Crystal record: BaZn2Al (R-3m)

BaZn2Al was built from BaCu2Al (R-3m) by replacing Cu by Zn.

r2SCAN: meta-GGA DFT (our DFT code), gave the structure
HSE06: hybrid DFT (our DFT code), relaxed for itself

Computing times, on virtual CPUs of a shared AMD EPYC server
Method | k-points | One run
r2SCAN (our DFT code) | 10×10×10 | 44 s on 1 CPU
MS2 (VASP) | 10×10×10 | not given
HSE06 (our DFT code) | 8×8×8 | 36 s on 4 CPUs
One run is the wall time to compute the 4-atom cell from scratch, at fixed geometry with those k-points, plus any analysis of its bands, orbitals and charges, which differs between methods.

The plasma energy is the unscreened one, from the bands' slopes on the Fermi surface, which was sampled on a fine grid of its own, and not on the k-mesh. It is not the plasmon's energy, which is shifted by transitions between bands. Among metals that have been measured, Drude fits to optical data mostly come within 10% of such values for simple and noble metals. They are up to about 40% lower for transition metals and their compounds, and lower still for strongly correlated ones. The mean over directions is a root mean square, and can be far from the value in any one direction: here the values in the basal plane and along c differ by a factor of up to 1.7. The resistivity is only the part that phonons cause in a perfect, ordered crystal, by the Boltzmann equation with harmonic phonons and no thermal expansion. In tests, half of 74 compounds measured 1.1 to 2 times r2SCAN's value, or 1.2 to 2.1 times PBEsol's, in part from their defects. A quarter measured more, carbides often several times as much, and a few about a third less than was computed. The mean over directions is the inverse of the mean conductivity, and is near a polycrystal's value. HSE06 tends to make a metal's bands too wide and its moments too large, so a GGA is often nearer to measurement.

data_BaZn2Al
_symmetry_space_group_name_H-M 'R-3m'
_symmetry_Int_Tables_number 166
_cell_length_a 4.417
_cell_length_b 4.417
_cell_length_c 17.82
_cell_angle_alpha 90
_cell_angle_beta 90
_cell_angle_gamma 120
loop_
_atom_site_label
_atom_site_fract_x
_atom_site_fract_y
_atom_site_fract_z
Al1 0 0 0.5
Zn1 0 0 0.197
Ba1 0 0 0

Property | r2SCAN | HSE06
Formation energy (eV/atom) | −0.231 | −0.191
Volume per atom (Å³) | 25.09 | 25.81
Resistivity from phonons at 300 K (mean over directions), in μΩ cm | 39.7 | n/a
Drude plasma energy (mean over directions), in eV | 4.80 | n/a

It has no band gap in r2SCAN. It has none in HSE06 either. Local-orbital LDA in the program SIESTA disagrees on the volume per atom, giving 22.96 Å³.

At 0 K, r2SCAN finds no imaginary vibration in a supercell of 256 atoms.